Relaxed structures: HfSnO4

Films of HfSnO4 with (010) faces were cut to different thicknesses. Each has the bulk's composition, and bare surfaces. Indices refer to the conventional cell of the ordered crystal (Cmmm). On the tetragonal axes of the simpler crystal in which Sn and Hf aren't told apart, (010) is of the type {110}. The in-plane lattice was held at the bulk's, and all atoms relaxed.

The (010) surface of HfSnO4 (Cmmm), 3.4 Å film, relaxed in PBE (GPAW):
6
Lattice="6.8532 0 0 0 3.2257 0 0 0 15.6933" pbc="T T F"
O 0 0 6.545
Hf 3.427 0 7.847
Sn 0 1.613 7.847
O 2.181 1.613 7.847
O 4.672 1.613 7.847
O 0 0 9.148

The (010) surface of HfSnO4 (Cmmm), 6.9 Å film, relaxed in PBE (GPAW):
12
Lattice="6.8532 0 0 0 3.2257 0 0 0 19.142" pbc="T T F"
O 0 0 6.334
Sn 0 1.613 7.493
O 2.136 1.613 7.779
O 4.717 1.613 7.779
Hf 3.427 0 8.14
O 0 0 9.047
O 3.427 0 10.095
Hf 0 0 11.002
O 1.29 1.613 11.363
O 5.563 1.613 11.363
Sn 3.427 1.613 11.649
O 3.427 0 12.808

The (010) surface of HfSnO4 (Cmmm), 10.3 Å film, relaxed in PBE (GPAW):
18
Lattice="6.8532 0 0 0 3.2257 0 0 0 22.5906" pbc="T T F"
O 0 0 6.495
Sn 0 1.613 7.681
O 2.156 1.613 7.724
O 4.697 1.613 7.724
Hf 3.427 0 7.966
O 0 0 9.197
O 3.427 0 9.963
Hf 0 0 11.295
O 1.376 1.613 11.295
Sn 3.427 1.613 11.295
O 5.477 1.613 11.295
O 3.427 0 12.627
O 0 0 13.394
Hf 3.427 0 14.625
Sn 0 1.613 14.909
O 2.156 1.613 14.866
O 4.697 1.613 14.866
O 0 0 16.095

The (010) surface of HfSnO4 (Cmmm), 13.8 Å film, relaxed in PBE (GPAW):
24
Lattice="6.8532 0 0 0 3.2257 0 0 0 26.0392" pbc="T T F"
O 0 0 6.383
Sn 0 1.613 7.557
O 2.15 1.613 7.742
O 4.703 1.613 7.742
Hf 3.427 0 8.053
O 0 0 9.084
O 3.427 0 10.037
Hf 0 0 11.111
O 1.348 1.613 11.26
O 5.505 1.613 11.26
Sn 3.427 1.613 11.449
O 3.427 0 12.72
O 0 0 13.319
Sn 0 1.613 14.59
O 2.078 1.613 14.779
O 4.775 1.613 14.779
Hf 3.427 0 14.928
O 0 0 16.002
O 3.427 0 16.955
Hf 0 0 17.986
O 1.276 1.613 18.298
O 5.577 1.613 18.298
Sn 3.427 1.613 18.482
O 3.427 0 19.656
